Relaxed structures: Zr5SSe9

Biaxial strain was applied to Zr5SSe9 in the (0001) plane. Positive strain is tensile. The atoms and the rest of the lattice relaxed, so that the only stress is the imposed one.

Zr5SSe9 (P3m1), relaxed in HSE06+D3 (VASP):
{"group": "P3m1", "cell": {"a": 3.763, "c": 31.398}, "sites": [["S", "1b", "1/3", "2/3", 0.247], ["Se", "1b", "1/3", "2/3", 0.0515], ["Se", "1b", "1/3", "2/3", 0.448], ["Se", "1b", "1/3", "2/3", 0.6491], ["Se", "1b", "1/3", "2/3", 0.8503], ["Se", "1c", "2/3", "1/3", 0.1528], ["Se", "1c", "2/3", "1/3", 0.348], ["Se", "1c", "2/3", "1/3", 0.5491], ["Se", "1c", "2/3", "1/3", 0.7503], ["Se", "1c", "2/3", "1/3", 0.9514], ["Zr", "1a", 0, 0, 0.0015], ["Zr", "1a", 0, 0, 0.2036], ["Zr", "1a", 0, 0, 0.398], ["Zr", "1a", 0, 0, 0.5991], ["Zr", "1a", 0, 0, 0.8003]]}

Zr5SSe9 (P3m1), -1% biaxial strain in the (0001) plane, relaxed in HSE06+D3 (VASP):
{"group": "P3m1", "cell": {"a": 3.725, "c": 31.53}, "sites": [["S", "1b", "1/3", "2/3", 0.2473], ["Se", "1b", "1/3", "2/3", 0.0517], ["Se", "1b", "1/3", "2/3", 0.4484], ["Se", "1b", "1/3", "2/3", 0.6495], ["Se", "1b", "1/3", "2/3", 0.8506], ["Se", "1c", "2/3", "1/3", 0.1524], ["Se", "1c", "2/3", "1/3", 0.3478], ["Se", "1c", "2/3", "1/3", 0.5488], ["Se", "1c", "2/3", "1/3", 0.7499], ["Se", "1c", "2/3", "1/3", 0.951], ["Zr", "1a", 0, 0, 0.0014], ["Zr", "1a", 0, 0, 0.2035], ["Zr", "1a", 0, 0, 0.3981], ["Zr", "1a", 0, 0, 0.5992], ["Zr", "1a", 0, 0, 0.8003]]}

Zr5SSe9 (P3m1), -1% biaxial strain in the (0001) plane, relaxed in rVV10 (our DFT code):
{"group": "P3m1", "cell": {"a": 3.773, "c": 30.867}, "sites": [["S", "1b", "1/3", "2/3", 0.2494], ["Se", "1b", "1/3", "2/3", 0.0542], ["Se", "1b", "1/3", "2/3", 0.45], ["Se", "1b", "1/3", "2/3", 0.6514], ["Se", "1b", "1/3", "2/3", 0.8528], ["Se", "1c", "2/3", "1/3", 0.1508], ["Se", "1c", "2/3", "1/3", 0.3451], ["Se", "1c", "2/3", "1/3", 0.5465], ["Se", "1c", "2/3", "1/3", 0.7479], ["Se", "1c", "2/3", "1/3", 0.9493], ["Zr", "1a", 0, 0, 0.0017], ["Zr", "1a", 0, 0, 0.2042], ["Zr", "1a", 0, 0, 0.3975], ["Zr", "1a", 0, 0, 0.5989], ["Zr", "1a", 0, 0, 0.8003]]}

Zr5SSe9 (P3m1), -1% biaxial strain in the (0001) plane, relaxed in r2SCAN+D3(BJ) (our DFT code):
{"group": "P3m1", "cell": {"a": 3.737, "c": 30.824}, "sites": [["S", "1b", "1/3", "2/3", 0.2488], ["Se", "1b", "1/3", "2/3", 0.0531], ["Se", "1b", "1/3", "2/3", 0.4492], ["Se", "1b", "1/3", "2/3", 0.6505], ["Se", "1b", "1/3", "2/3", 0.8518], ["Se", "1c", "2/3", "1/3", 0.1516], ["Se", "1c", "2/3", "1/3", 0.3462], ["Se", "1c", "2/3", "1/3", 0.5475], ["Se", "1c", "2/3", "1/3", 0.7488], ["Se", "1c", "2/3", "1/3", 0.9501], ["Zr", "1a", 0, 0, 0.0016], ["Zr", "1a", 0, 0, 0.2039], ["Zr", "1a", 0, 0, 0.3977], ["Zr", "1a", 0, 0, 0.599], ["Zr", "1a", 0, 0, 0.8003]]}

Zr5SSe9 (P3m1), -2% biaxial strain in the (0001) plane, relaxed in HSE06+D3 (VASP):
{"group": "P3m1", "cell": {"a": 3.688, "c": 31.636}, "sites": [["S", "1b", "1/3", "2/3", 0.2478], ["Se", "1b", "1/3", "2/3", 0.052], ["Se", "1b", "1/3", "2/3", 0.4489], ["Se", "1b", "1/3", "2/3", 0.6499], ["Se", "1b", "1/3", "2/3", 0.8509], ["Se", "1c", "2/3", "1/3", 0.1521], ["Se", "1c", "2/3", "1/3", 0.3475], ["Se", "1c", "2/3", "1/3", 0.5485], ["Se", "1c", "2/3", "1/3", 0.7495], ["Se", "1c", "2/3", "1/3", 0.9506], ["Zr", "1a", 0, 0, 0.0013], ["Zr", "1a", 0, 0, 0.2035], ["Zr", "1a", 0, 0, 0.3982], ["Zr", "1a", 0, 0, 0.5992], ["Zr", "1a", 0, 0, 0.8002]]}

Zr5SSe9 (P3m1), -2% biaxial strain in the (0001) plane, relaxed in rVV10 (our DFT code):
{"group": "P3m1", "cell": {"a": 3.735, "c": 31.024}, "sites": [["S", "1b", "1/3", "2/3", 0.2498], ["Se", "1b", "1/3", "2/3", 0.0544], ["Se", "1b", "1/3", "2/3", 0.4503], ["Se", "1b", "1/3", "2/3", 0.6517], ["Se", "1b", "1/3", "2/3", 0.8531], ["Se", "1c", "2/3", "1/3", 0.1505], ["Se", "1c", "2/3", "1/3", 0.3449], ["Se", "1c", "2/3", "1/3", 0.5462], ["Se", "1c", "2/3", "1/3", 0.7476], ["Se", "1c", "2/3", "1/3", 0.949], ["Zr", "1a", 0, 0, 0.0017], ["Zr", "1a", 0, 0, 0.2042], ["Zr", "1a", 0, 0, 0.3975], ["Zr", "1a", 0, 0, 0.5989], ["Zr", "1a", 0, 0, 0.8003]]}

Zr5SSe9 (P3m1), -2% biaxial strain in the (0001) plane, relaxed in r2SCAN+D3(BJ) (our DFT code):
{"group": "P3m1", "cell": {"a": 3.699, "c": 30.954}, "sites": [["S", "1b", "1/3", "2/3", 0.2492], ["Se", "1b", "1/3", "2/3", 0.0534], ["Se", "1b", "1/3", "2/3", 0.4496], ["Se", "1b", "1/3", "2/3", 0.6508], ["Se", "1b", "1/3", "2/3", 0.8521], ["Se", "1c", "2/3", "1/3", 0.1513], ["Se", "1c", "2/3", "1/3", 0.3459], ["Se", "1c", "2/3", "1/3", 0.5472], ["Se", "1c", "2/3", "1/3", 0.7484], ["Se", "1c", "2/3", "1/3", 0.9497], ["Zr", "1a", 0, 0, 0.0016], ["Zr", "1a", 0, 0, 0.2039], ["Zr", "1a", 0, 0, 0.3977], ["Zr", "1a", 0, 0, 0.599], ["Zr", "1a", 0, 0, 0.8003]]}

Zr5SSe9 (P3m1), -3% biaxial strain in the (0001) plane, relaxed in HSE06+D3 (VASP):
{"group": "P3m1", "cell": {"a": 3.65, "c": 31.729}, "sites": [["S", "1b", "1/3", "2/3", 0.2482], ["Se", "1b", "1/3", "2/3", 0.0522], ["Se", "1b", "1/3", "2/3", 0.4493], ["Se", "1b", "1/3", "2/3", 0.6503], ["Se", "1b", "1/3", "2/3", 0.8513], ["Se", "1c", "2/3", "1/3", 0.1517], ["Se", "1c", "2/3", "1/3", 0.3472], ["Se", "1c", "2/3", "1/3", 0.5482], ["Se", "1c", "2/3", "1/3", 0.7492], ["Se", "1c", "2/3", "1/3", 0.9502], ["Zr", "1a", 0, 0, 0.0012], ["Zr", "1a", 0, 0, 0.2034], ["Zr", "1a", 0, 0, 0.3982], ["Zr", "1a", 0, 0, 0.5992], ["Zr", "1a", 0, 0, 0.8002]]}

Zr5SSe9 (P3m1), -3% biaxial strain in the (0001) plane, relaxed in rVV10 (our DFT code):
{"group": "P3m1", "cell": {"a": 3.696, "c": 31.198}, "sites": [["S", "1b", "1/3", "2/3", 0.2501], ["Se", "1b", "1/3", "2/3", 0.0547], ["Se", "1b", "1/3", "2/3", 0.4506], ["Se", "1b", "1/3", "2/3", 0.652], ["Se", "1b", "1/3", "2/3", 0.8534], ["Se", "1c", "2/3", "1/3", 0.1503], ["Se", "1c", "2/3", "1/3", 0.3446], ["Se", "1c", "2/3", "1/3", 0.5459], ["Se", "1c", "2/3", "1/3", 0.7473], ["Se", "1c", "2/3", "1/3", 0.9486], ["Zr", "1a", 0, 0, 0.0017], ["Zr", "1a", 0, 0, 0.2041], ["Zr", "1a", 0, 0, 0.3976], ["Zr", "1a", 0, 0, 0.599], ["Zr", "1a", 0, 0, 0.8003]]}

Zr5SSe9 (P3m1), -3% biaxial strain in the (0001) plane, relaxed in r2SCAN+D3(BJ) (our DFT code):
{"group": "P3m1", "cell": {"a": 3.661, "c": 31.074}, "sites": [["S", "1b", "1/3", "2/3", 0.2495], ["Se", "1b", "1/3", "2/3", 0.0537], ["Se", "1b", "1/3", "2/3", 0.4499], ["Se", "1b", "1/3", "2/3", 0.6512], ["Se", "1b", "1/3", "2/3", 0.8524], ["Se", "1c", "2/3", "1/3", 0.1509], ["Se", "1c", "2/3", "1/3", 0.3456], ["Se", "1c", "2/3", "1/3", 0.5469], ["Se", "1c", "2/3", "1/3", 0.7481], ["Se", "1c", "2/3", "1/3", 0.9494], ["Zr", "1a", 0, 0, 0.0015], ["Zr", "1a", 0, 0, 0.2038], ["Zr", "1a", 0, 0, 0.3978], ["Zr", "1a", 0, 0, 0.599], ["Zr", "1a", 0, 0, 0.8003]]}

Zr5SSe9 (P3m1), -3% biaxial strain in the (0001) plane, other dimensions held, relaxed in HSE06+D3 (VASP):
{"group": "P3m1", "cell": {"a": 3.65, "c": 31.405}, "sites": [["S", "1b", "1/3", "2/3", 0.2485], ["Se", "1b", "1/3", "2/3", 0.0528], ["Se", "1b", "1/3", "2/3", 0.4497], ["Se", "1b", "1/3", "2/3", 0.6507], ["Se", "1b", "1/3", "2/3", 0.8518], ["Se", "1c", "2/3", "1/3", 0.1512], ["Se", "1c", "2/3", "1/3", 0.3467], ["Se", "1c", "2/3", "1/3", 0.5477], ["Se", "1c", "2/3", "1/3", 0.7488], ["Se", "1c", "2/3", "1/3", 0.9498], ["Zr", "1a", 0, 0, 0.0013], ["Zr", "1a", 0, 0, 0.2034], ["Zr", "1a", 0, 0, 0.3982], ["Zr", "1a", 0, 0, 0.5992], ["Zr", "1a", 0, 0, 0.8003]]}

Zr5SSe9 (P3m1), -3% biaxial strain in the (0001) plane, other dimensions held, relaxed in rVV10 (our DFT code):
{"group": "P3m1", "cell": {"a": 3.696, "c": 30.706}, "sites": [["S", "1b", "1/3", "2/3", 0.2507], ["Se", "1b", "1/3", "2/3", 0.0554], ["Se", "1b", "1/3", "2/3", 0.4512], ["Se", "1b", "1/3", "2/3", 0.6526], ["Se", "1b", "1/3", "2/3", 0.8541], ["Se", "1c", "2/3", "1/3", 0.1496], ["Se", "1c", "2/3", "1/3", 0.3439], ["Se", "1c", "2/3", "1/3", 0.5452], ["Se", "1c", "2/3", "1/3", 0.7466], ["Se", "1c", "2/3", "1/3", 0.948], ["Zr", "1a", 0, 0, 0.0018], ["Zr", "1a", 0, 0, 0.2042], ["Zr", "1a", 0, 0, 0.3975], ["Zr", "1a", 0, 0, 0.5989], ["Zr", "1a", 0, 0, 0.8003]]}

Zr5SSe9 (P3m1), -3% biaxial strain in the (0001) plane, other dimensions held, relaxed in r2SCAN+D3(BJ) (our DFT code):
{"group": "P3m1", "cell": {"a": 3.661, "c": 30.689}, "sites": [["S", "1b", "1/3", "2/3", 0.2501], ["Se", "1b", "1/3", "2/3", 0.0543], ["Se", "1b", "1/3", "2/3", 0.4504], ["Se", "1b", "1/3", "2/3", 0.6517], ["Se", "1b", "1/3", "2/3", 0.853], ["Se", "1c", "2/3", "1/3", 0.1504], ["Se", "1c", "2/3", "1/3", 0.345], ["Se", "1c", "2/3", "1/3", 0.5463], ["Se", "1c", "2/3", "1/3", 0.7476], ["Se", "1c", "2/3", "1/3", 0.9489], ["Zr", "1a", 0, 0, 0.0016], ["Zr", "1a", 0, 0, 0.2039], ["Zr", "1a", 0, 0, 0.3977], ["Zr", "1a", 0, 0, 0.599], ["Zr", "1a", 0, 0, 0.8003]]}
